Crystal record: In4BSb5 (R-3m)

In4BSb5 was built from In4GaSb5 (R-3m; itself made from InSb by substitution) by replacing Ga by B.

How was it computed?
r2SCAN: meta-GGA DFT (our DFT code), gave the structure
PBEsol: plane-wave DFT (our DFT code), relaxed for itself
PET-MAD-S 1.6: machine-learned potential, relaxed for itself

Computing times, on virtual CPUs of a shared AMD EPYC server
Method | k-points | One run
r2SCAN (our DFT code) | 8×8×8 | 2 min on 1 CPU
r2SCAN (VASP) | 8×8×8 | not given
PBEsol (our DFT code) | 8×8×8 | 63 s on 1 CPU
HSE06 (our DFT code) | 8×8×8 | 45 s on 16 CPUs
PET-MAD-S 1.6 | n/a | under 1 s on 1 CPU
One run is the wall time to compute the 10-atom cell from scratch, at fixed geometry with those k-points, plus any analysis of its bands, orbitals and charges, which differs between methods.

A machine-learned potential finds that this structure, once disturbed, distorts and gains at least 114 meV per atom. The density of states is a broadened average over interpolated bands, and can be 20% or more from the value at the Fermi level itself.

Where are the atoms?
{"space_group": "R-3m (No. 166, hexagonal axes)", "abc_angstrom": [4.099, 4.099, 52.995], "angles": [90, 90, 120], "sites": [["B", "3b", 0, 0, 0.5], ["In", "6c", 0, 0, 0.1043], ["In", "6c", 0, 0, 0.2985], ["Sb", "6c", 0, 0, 0.1897], ["Sb", "6c", 0, 0, 0.4037], ["Sb", "3a", 0, 0, 0]]}

What does the calculation predict?
Property | Method and value
Formation energy (eV/atom) | r2SCAN gives 0.250, PBEsol gives 0.255, PET-MAD-S 1.6 gives 0.256
Volume per atom (Å³) | r2SCAN gives 25.70, PBEsol gives 24.92, PET-MAD-S 1.6 gives 25.48
Density of states at E_F (states/eV per atom) | r2SCAN gives 0.51, PBEsol gives 0.54

It has no band gap in r2SCAN, and the states at the Fermi level are mainly Sb p and In p. It has none in HSE06 either.

What is known of its stability?
At 0 K, PET-MAD-S 1.6 finds it unstable, with imaginary vibration at the zone centre (down to 185i cm⁻¹). In r2SCAN it is unstable against its elements.